Relaxed structures: Cs2MnTe2

One point defect at a time was put into Cs2MnTe2: Te vacancy; H interstitial. The perfect cell has 30 atoms. Its lattice was held, and the atoms relaxed.

A neutral Te vacancy in Cs2MnTe2 (C2/c), 30-atom cell, spin-polarized, relaxed in r2SCAN:
29
Lattice="4.0101 7.7062 -3.5814 4.0101 -7.7062 -3.5814 -8.0185 0 -14.3233" pbc="T T T"
Mn -0.006 0.002 -19.71
Te -1.478 -1.527 -17.927
Cs -2.627 2.24 -17.908
Mn -0.024 -0.01 -16.111
Te -6.575 -1.523 -14.353
Te -2.576 -6.192 -14.326
Cs -2.612 -2.254 -14.265
Te 1.402 -1.542 -14.306
Te -1.462 1.511 -14.295
Cs -5.384 2.238 -14.346
Cs -1.367 5.468 -14.314
Mn -0.009 -0.001 -12.466
Cs -1.442 -5.457 -10.705
Cs 2.615 -2.201 -10.721
Cs -2.623 2.201 -10.701
Cs 1.248 5.485 -10.733
Te -1.367 -1.538 -10.61
Te 1.449 1.48 -10.64
Mn 0.095 -0.071 -8.616
Te 2.627 6.213 -7.27
Cs 1.367 -5.507 -7.2
Cs 5.512 -2.274 -7.234
Te 6.561 1.524 -7.202
Cs 2.647 2.357 -7.171
Te -1.559 1.636 -7.146
Mn 0.1 -0.062 -5.705
Te 1.454 1.504 -3.681
Cs 2.614 -2.211 -3.62
Mn 0.015 0.026 -1.851

A neutral Te vacancy in Cs2MnTe2 (C2/c), 30-atom cell, spin-polarized, relaxed in PBE:
29
Lattice="4.0457 7.7315 -3.5609 4.0457 -7.7315 -3.5609 -8.0792 0 -14.2299" pbc="T T T"
Mn 0.023 -0.009 -19.591
Te -1.444 -1.527 -17.818
Cs -2.593 2.227 -17.808
Mn -0.007 -0.015 -16.009
Te -6.611 -1.519 -14.265
Cs -5.442 2.226 -14.263
Te -2.603 -6.231 -14.234
Cs -2.597 -2.25 -14.179
Te 1.409 -1.528 -14.202
Te -1.452 1.499 -14.213
Cs -1.401 5.492 -14.218
Mn -0.012 0.003 -12.391
Cs -2.643 2.21 -10.653
Cs 1.262 5.522 -10.654
Cs -1.496 -5.467 -10.624
Cs 2.574 -2.182 -10.588
Te 1.43 1.473 -10.557
Te -1.348 -1.519 -10.522
Mn 0.023 0.006 -8.552
Cs 5.672 -2.316 -7.203
Te 6.655 1.499 -7.166
Te 2.721 6.224 -7.248
Cs 1.373 -5.602 -7.127
Te -1.605 1.666 -7.093
Cs 2.679 2.334 -7.131
Mn 0.043 0.006 -5.679
Cs 2.622 -2.197 -3.655
Te 1.461 1.476 -3.678
Mn 0.038 0.015 -1.838

A neutral H interstitial in Cs2MnTe2 (C2/c), 30-atom cell, spin-polarized, relaxed in r2SCAN:
31
Lattice="4.0101 7.7062 -3.5814 4.0101 -7.7062 -3.5814 -8.0185 0 -14.3233" pbc="T T T"
Mn 0.072 -0.007 -19.683
Te -1.385 -1.528 -17.895
Cs -2.614 2.24 -17.914
Mn 0.077 0.011 -16.119
Cs -5.333 2.245 -14.35
Te -2.489 -6.167 -14.33
Cs -2.567 -2.24 -14.331
Te -6.461 -1.529 -14.282
Te 1.54 -1.511 -14.327
Te -1.382 1.541 -14.342
Cs -1.288 5.466 -14.312
Mn 0.076 0.017 -12.554
Cs -1.247 -5.45 -10.769
Te -1.396 -1.499 -10.766
Te 1.562 1.533 -10.784
Cs -2.581 2.264 -10.79
Cs 1.44 5.445 -10.752
Cs 2.769 -2.152 -10.717
Mn 0.087 0.012 -9.01
Te -1.23 1.718 -7.269
Cs 1.447 -5.437 -7.141
Cs 5.4 -2.263 -7.12
Te 1.375 -1.522 -7.122
Te 6.614 1.498 -7.147
Cs 2.701 2.12 -7.13
Te 2.78 5.967 -7.045
H -1.839 -0.002 -5.357
Mn -0.241 -0.009 -5.363
Cs 2.673 -2.229 -3.593
Te 1.385 1.495 -3.616
Mn 0.084 -0.026 -1.732

A neutral H interstitial in Cs2MnTe2 (C2/c), 30-atom cell, spin-polarized, relaxed in PBE:
31
Lattice="4.0457 7.7315 -3.5609 4.0457 -7.7315 -3.5609 -8.0792 0 -14.2299" pbc="T T T"
Mn 0.08 -0.008 -19.561
Te -1.368 -1.519 -17.784
Cs -2.589 2.236 -17.797
Mn 0.086 0.009 -16.018
Te -1.364 1.53 -14.251
Cs -5.398 2.24 -14.257
Te -2.525 -6.202 -14.239
Cs -2.562 -2.232 -14.244
Te -6.528 -1.518 -14.187
Te 1.541 -1.504 -14.237
Cs -1.315 5.498 -14.22
Mn 0.085 0.015 -12.475
Cs -1.282 -5.482 -10.702
Te -1.386 -1.49 -10.703
Te 1.565 1.52 -10.719
Cs -2.576 2.255 -10.721
Cs 1.481 5.472 -10.691
Cs 2.764 -2.162 -10.648
Mn 0.091 0.015 -8.963
Te -1.215 1.701 -7.223
Cs 1.481 -5.464 -7.095
Cs 5.483 -2.26 -7.081
Te 1.367 -1.507 -7.077
Te 6.686 1.487 -7.101
Cs 2.699 2.125 -7.084
Te 2.825 6.012 -7.007
H -1.822 0 -5.326
Mn -0.24 -0.007 -5.329
Cs 2.666 -2.218 -3.571
Te 1.372 1.484 -3.59
Mn 0.08 -0.026 -1.711
